Crystal record: Sr2HfRuO6 (P4/mbm)

Sr2HfRuO6 was built from Sr2HfRuO6 (I4/m; itself made from SrRuO3 by substitution) by rearranging the Ru and Hf atoms into a pattern of space group P4/mbm.

We optimised the atoms and lattice with plane-wave PBE in VASP, keeping the symmetry. We then ran r2SCAN (Quantum ESPRESSO) on the result. For comparison we relaxed it with the machine-learned potential SevenNet-0.

Computing times, on virtual CPUs of a shared server
Method | k-points | One run
PBE (VASP) | 5×5×4 | not given
r2SCAN (Quantum ESPRESSO) | 5×5×4 | 16 min on 16 CPUs
SevenNet-0 | n/a | under 1 s on 1 CPU
One run is the wall time to compute the 20-atom cell from scratch, at fixed geometry with those k-points, plus any analysis of its bands, orbitals and charges, which differs between methods.

The density of states is a broadened average over interpolated bands, and can be 20% or more from the value at the Fermi level itself. PBE often misses the gap of magnetic compounds like this one. Bulk Sr2HfRuO6 (P4/mbm order) was computed with parallel spins. At its relaxed geometry under PBE, one antiparallel start ends about 85 meV per magnetic atom higher, and no other order was tried.

Tetragonal, P4/mbm (No. 127), with a = 5.661 Å, c = 8.194 Å
O 4h (0.212, 0.288, 1/2), 4g (0.311, 0.189, 0), 4e (0, 0, 0.254)
Sr 4f (0, 1/2, 0.258)
Ru 2b (0, 0, 1/2)
Hf 2a (0, 0, 0)

At 0 K, SevenNet-0 finds a vibration that is very soft or unstable. In PBE another ordering, of space group I4/m, lies 8 meV/atom lower.

Property | PBE | SevenNet-0 | r2SCAN
Formation energy (eV/atom) | −2.600 | −2.605 | n/a
Spin moment per atom (μB) | 0.20 | n/a | 0.20
Volume per atom (Å³) | 13.13 | 13.22 | n/a
Density of states within 0.4 eV of E_F (states/eV per atom) | 0.26 | n/a | 0.18

It has no band gap in PBE, and the states at the Fermi level are mainly Ru d and O p.